Relaxed structures: Na2Te

Films of Na2Te with (010) faces were cut to different thicknesses. Each has the bulk's composition, and bare surfaces. The in-plane lattice was held at the bulk's, and all atoms relaxed.

The (010) surface of Na2Te (Pnma), 4.8 Å film, relaxed in PBE (VASP):
12
Lattice="9.3878 0 0 0 7.9517 0 0 0 15.4026" pbc="T T F"
Na 8.46 2.968 6.278
Na 5.622 6.944 6.278
Te 5.619 1.949 6.805
Te 8.462 5.925 6.805
Na 3.065 3.547 6.966
Na 1.629 7.523 6.966
Na 7.759 0.429 8.437
Na 6.323 4.404 8.437
Te 0.926 2.027 8.598
Te 3.768 6.003 8.598
Na 3.766 1.008 9.125
Na 0.928 4.984 9.125

The (010) surface of Na2Te (Pnma), 7.2 Å film, relaxed in PBE (VASP):
18
Lattice="9.3878 0 0 0 7.9517 0 0 0 17.8052" pbc="T T F"
Na 8.206 2.996 6.215
Na 5.875 6.972 6.215
Te 5.345 2.025 6.326
Te 8.737 6 6.326
Na 2.892 3.713 6.92
Na 1.802 7.689 6.92
Na 4.18 1.081 8.903
Te 0.936 2.035 8.903
Na 6.076 3.884 8.903
Na 0.513 5.057 8.903
Te 3.758 6.01 8.903
Na 8.005 7.86 8.903
Na 2.892 3.713 10.885
Na 1.802 7.689 10.885
Te 5.345 2.025 11.479
Te 8.737 6 11.479
Na 8.206 2.996 11.59
Na 5.875 6.972 11.59

The (010) surface of Na2Te (Pnma), 9.6 Å film, relaxed in PBE (VASP):
24
Lattice="9.3878 0 0 0 7.9517 0 0 0 20.2077" pbc="T T F"
Na 8.432 2.913 6.262
Na 5.65 6.889 6.262
Te 5.607 1.938 6.571
Te 8.474 5.914 6.571
Na 3.084 3.569 6.925
Na 1.61 7.545 6.925
Na 7.737 0.221 8.682
Te 1 2.01 8.707
Na 6.345 4.197 8.682
Te 3.694 5.986 8.707
Na 4.026 1.127 9.004
Na 0.668 5.103 9.004
Na 8.72 2.848 11.204
Na 5.361 6.824 11.204
Te 5.693 1.966 11.501
Na 3.043 3.755 11.526
Te 8.388 5.942 11.501
Na 1.651 7.73 11.526
Na 7.778 0.406 13.282
Na 6.304 4.382 13.282
Te 0.913 2.038 13.637
Te 3.781 6.014 13.637
Na 3.738 1.063 13.945
Na 0.956 5.039 13.945
